Relaxed structures: AgZn2GaSe4

In AgZn2GaSe4, one Ga atom in 4 was replaced by Co, In or Pb. All runs used one cell of 32 atoms, in which the atoms and the lattice relaxed.

AgZn2GaSe4 (Pm), relaxed in HSEsol:
{"group": "Pm", "cell": {"a": 6.686, "b": 3.974, "c": 7.049, "beta": 90.18}, "sites": [["Ag", "1a", 0.0137, 0, 0.9993], ["Ga", "1b", 0.5184, 0.5, 0.8189], ["Se", "1a", 0.3978, 0, 0.9948], ["Se", "1a", 0.8746, 0, 0.3364], ["Se", "1b", 0.3656, 0.5, 0.5007], ["Se", "1b", 0.8665, 0.5, 0.8159], ["Zn", "1a", 0.517, 0, 0.3401], ["Zn", "1b", 0.9819, 0.5, 0.4977]]}

Co substituting for Ga in AgZn2GaSe4 (Pm), 1 in 4, spin-polarized, relaxed in r2SCAN:
32
Lattice="-6.7478 0 7.0944 6.726 0 7.1114 6.7369 7.9351 0.0085" pbc="T T T"
Se 5.726 5.951 1.364
Se 2.468 1.994 3.525
Se 2.455 5.951 3.543
Zn -0.097 1.974 3.575
Zn 6.65 5.951 3.566
Zn 3.467 0.028 4.717
Se -0.855 3.957 4.711
Zn 3.466 4.009 4.656
Se 5.882 3.975 4.724
Zn 3.466 7.894 4.656
Se 5.882 7.928 4.724
Ag 0.082 0.023 7.131
Se 2.675 0.003 7.107
Ag 6.819 3.945 7.139
Se 2.694 3.978 7.134
Se 9.412 3.964 7.116
Ag 0.077 4.062 7.137
Ag 0.077 7.841 7.137
Se 2.694 7.924 7.134
Ga -3.285 2.017 8.346
Se 5.828 1.936 8.419
Se -0.909 2.031 8.411
Ga 3.451 1.95 8.355
Ga 3.491 5.951 8.411
Co 10.114 5.951 8.37
Se 5.851 5.951 8.455
Se 2.457 1.974 10.628
Zn -0.108 1.994 10.678
Se 2.467 5.951 10.661
Zn 6.678 5.951 10.726
Se -0.866 0.01 11.814
Zn 3.456 3.94 11.82

Co substituting for Ga in AgZn2GaSe4 (Pm), 1 in 4, spin-polarized, relaxed in PBEsol (doubtful):
32
Lattice="-6.6878 0 7.0196 6.6584 0 7.029 6.6731 7.8911 0.0047" pbc="T T T"
Se 5.598 5.918 1.33
Zn -0.091 1.97 3.536
Se 2.442 1.98 3.504
Se 2.438 5.918 3.468
Zn 6.589 5.918 3.509
Zn 3.428 3.989 4.605
Zn 3.428 7.848 4.605
Zn 3.426 0.018 4.673
Se -0.842 3.941 4.679
Se 5.836 3.954 4.673
Se 5.836 7.882 4.673
Se 2.638 3.954 7.037
Se 9.31 3.994 7.05
Se 9.31 7.843 7.05
Se 2.638 7.882 7.037
Ag 0.085 0.023 7.05
Ag 6.758 3.923 7.055
Ag 0.072 4.066 7.075
Ag 0.072 7.771 7.075
Ga 3.418 1.927 8.257
Se 5.799 1.924 8.301
Ga -3.255 2.018 8.252
Se -0.874 2.022 8.296
Ga 3.459 5.918 8.303
Se 5.818 5.918 8.337
Co 9.99 5.918 8.274
Se 2.428 1.966 10.529
Se 2.429 5.918 10.544
Zn -0.105 1.976 10.561
Zn 6.616 5.918 10.603
Se -0.857 0.004 11.703
Zn 3.411 3.927 11.697

In substituting for Ga in AgZn2GaSe4 (Pm), 1 in 4, relaxed in r2SCAN:
32
Lattice="-6.7625 0 7.1277 6.7623 0 7.1652 6.7624 8.0515 0.0187" pbc="T T T"
Se 6.033 6.039 1.312
Zn -0.133 2.01 3.594
Se 2.464 2.034 3.565
Zn 6.676 6.039 3.603
Se 2.421 6.039 3.723
Zn -3.264 0.004 4.731
Zn 3.487 0.041 4.703
Se -0.87 4.01 4.733
Zn 3.499 4.022 4.75
Se 5.907 4.036 4.733
Se 5.907 8.041 4.733
Ag 0.032 0.02 7.141
Ag -6.632 0.053 7.095
Se 2.641 0.126 7.117
Se 9.403 3.9 7.136
Ag 0.13 3.972 7.114
Se 2.724 4.043 7.21
Ag 6.795 4.006 7.16
Se 2.724 8.034 7.21
Ga -3.259 1.989 8.43
Ga 3.503 2.037 8.448
Se -0.918 2.029 8.482
Se 5.845 1.997 8.501
Ga 3.536 6.039 8.478
Se 5.887 6.039 8.508
In 10.274 6.039 8.464
Zn -0.133 2.016 10.74
Se 2.464 1.991 10.711
Se 2.505 6.039 10.748
Zn 6.605 6.039 10.795
Zn 3.487 3.984 11.849
Se -0.87 0.016 11.88

In substituting for Ga in AgZn2GaSe4 (Pm), 1 in 4, relaxed in PBEsol:
32
Lattice="-6.7076 0 7.0782 6.6945 0 7.1032 6.701 8.0183 0.0125" pbc="T T T"
Se 5.996 6.014 1.287
Se 2.44 2.026 3.546
Zn -0.119 2.002 3.569
Zn 6.626 6.014 3.577
Se 2.397 6.014 3.702
Zn -3.239 0.006 4.7
Zn 3.451 0.038 4.668
Se -0.851 3.995 4.706
Zn 3.462 4.003 4.713
Se 5.864 4.018 4.701
Se 5.864 8.01 4.701
Se 2.579 0.121 7.046
Ag -6.598 0.044 7.058
Ag 0.005 0.021 7.095
Se 9.28 3.889 7.058
Ag 0.103 3.965 7.07
Se 2.665 4.023 7.135
Ag 6.706 3.988 7.107
Se 2.665 8.005 7.135
Ga -3.242 1.985 8.359
Se -0.89 2.023 8.402
Ga 3.459 2.024 8.371
Se 5.811 1.986 8.414
Ga 3.491 6.014 8.397
Se 5.851 6.014 8.417
In 10.165 6.014 8.383
Se 2.433 1.983 10.636
Zn -0.126 2.007 10.659
Se 2.473 6.014 10.67
Zn 6.548 6.014 10.703
Se -0.857 0.015 11.797
Zn 3.444 3.971 11.759

In substituting for Ga in AgZn2GaSe4 (Pm), 1 in 4, relaxed in HSEsol:
32
Lattice="-6.7005 0 7.0655 6.6978 0 7.1002 6.6991 8.0005 0.0174" pbc="T T T"
Se 5.972 6 1.298
Se 2.448 2.021 3.528
Zn -0.12 1.997 3.56
Zn 6.623 6 3.576
Se 2.406 6 3.68
Zn -3.235 0.004 4.696
Zn 3.455 0.039 4.666
Se -0.852 3.985 4.694
Zn 3.465 3.996 4.713
Se 5.859 4.009 4.695
Se 5.859 7.992 4.695
Ag -6.59 0.046 7.043
Ag 0.021 0.017 7.084
Se 2.607 0.12 7.058
Se 9.306 3.881 7.076
Ag 0.109 3.954 7.061
Se 2.683 4.016 7.146
Ag 6.721 3.983 7.101
Se 2.683 7.985 7.146
Ga -3.234 1.977 8.349
Se -0.906 2.014 8.398
Ga 3.465 2.023 8.366
Se 5.793 1.986 8.415
Ga 3.494 6 8.391
Se 5.83 6 8.421
In 10.171 6 8.381
Zn -0.121 2.003 10.643
Se 2.446 1.98 10.611
Se 2.486 6 10.645
Zn 6.552 6 10.694
Zn 3.454 3.962 11.749
Se -0.853 0.015 11.777

In substituting for Ga in AgZn2GaSe4 (Pm), 1 in 4, relaxed in HSE06:
32
Lattice="-6.7924 0 7.1636 6.7876 0 7.1969 6.79 8.0947 0.0166" pbc="T T T"
Se 6.04 6.071 1.322
Zn -0.144 2.021 3.605
Se 2.485 2.044 3.569
Zn 6.694 6.071 3.62
Se 2.442 6.071 3.72
Zn 3.509 0.041 4.723
Zn -3.272 0.002 4.752
Se -0.865 4.033 4.759
Zn 3.519 4.045 4.769
Se 5.937 4.056 4.759
Se 5.937 8.086 4.759
Ag -6.678 0.045 7.143
Ag 0.027 0.017 7.183
Se 2.656 0.122 7.164
Se 9.446 3.926 7.181
Ag 0.112 4.002 7.16
Ag 6.817 4.031 7.199
Se 2.73 4.064 7.252
Se 2.73 8.078 7.252
Ga -3.274 1.998 8.469
Se -0.931 2.037 8.517
Ga 3.516 2.05 8.485
Se 5.859 2.01 8.533
Ga 3.543 6.071 8.512
Se 5.894 6.071 8.541
In 10.313 6.071 8.498
Se 2.482 2.004 10.749
Zn -0.147 2.027 10.785
Se 2.521 6.071 10.783
Zn 6.62 6.071 10.836
Se -0.867 0.015 11.939
Zn 3.506 4.007 11.903

Pb substituting for Ga in AgZn2GaSe4 (Pm), 1 in 4, relaxed in r2SCAN:
32
Lattice="-6.74 0 7.2572 6.6539 0 7.2139 6.6969 8.1187 -0.0216" pbc="T T T"
Se 5.799 6.089 1.338
Se 2.479 2.119 3.5
Zn -0.077 2.02 3.636
Zn 6.614 6.089 3.579
Se 2.363 6.089 4.103
Zn 3.444 0.128 4.665
Se -0.849 4.006 4.802
Zn 3.472 4.063 4.846
Se 5.884 4.068 4.752
Zn 3.472 8.115 4.846
Se 5.884 8.11 4.752
Se 2.511 0.457 6.938
Se 9.208 3.602 6.916
Ag 0.017 4.117 7.265
Se 2.679 4.128 7.338
Ag 6.626 4.064 7.255
Ag 0.017 8.061 7.265
Se 2.679 8.05 7.338
Ag 6.626 8.114 7.255
Pb 9.641 6.089 8.429
Ga -3.275 1.981 8.484
Ga 3.422 2.078 8.462
Se 5.792 1.984 8.564
Se -0.905 2.075 8.586
Ga 3.476 6.089 8.597
Se 5.873 6.089 8.674
Se 2.436 1.94 10.736
Zn -0.12 2.039 10.871
Se 2.472 6.089 10.87
Zn 6.559 6.089 11.03
Zn 3.401 3.932 11.9
Se -0.892 0.054 12.037

Pb substituting for Ga in AgZn2GaSe4 (Pm), 1 in 4, relaxed in PBEsol:
32
Lattice="-6.6945 0 7.1946 6.5981 0 7.1416 6.6463 8.0671 -0.0265" pbc="T T T"
Se 5.749 6.05 1.305
Se 2.457 2.102 3.485
Zn 6.562 6.05 3.537
Zn -0.074 2.01 3.609
Se 2.346 6.05 4.068
Zn 3.418 0.108 4.613
Se 5.846 4.043 4.718
Se 5.846 8.057 4.718
Zn -3.204 0.01 4.832
Se -0.835 3.985 4.777
Zn 3.443 4.024 4.806
Se 9.108 3.592 6.834
Se 2.462 0.442 6.86
Ag 6.569 4.035 7.186
Ag 0.014 4.094 7.209
Se 2.626 4.086 7.247
Ag 0.014 8.006 7.209
Se 2.626 8.014 7.247
Ag 6.569 8.065 7.186
Pb 9.539 6.05 8.342
Ga -3.253 1.981 8.412
Ga 3.393 2.053 8.385
Se 5.768 1.971 8.467
Se -0.879 2.063 8.494
Ga 3.441 6.05 8.49
Se 5.843 6.05 8.567
Se 2.408 1.932 10.654
Zn -0.122 2.024 10.777
Se 2.437 6.05 10.763
Zn 6.506 6.05 10.916
Zn 3.37 3.925 11.781
Se -0.883 0.049 11.945
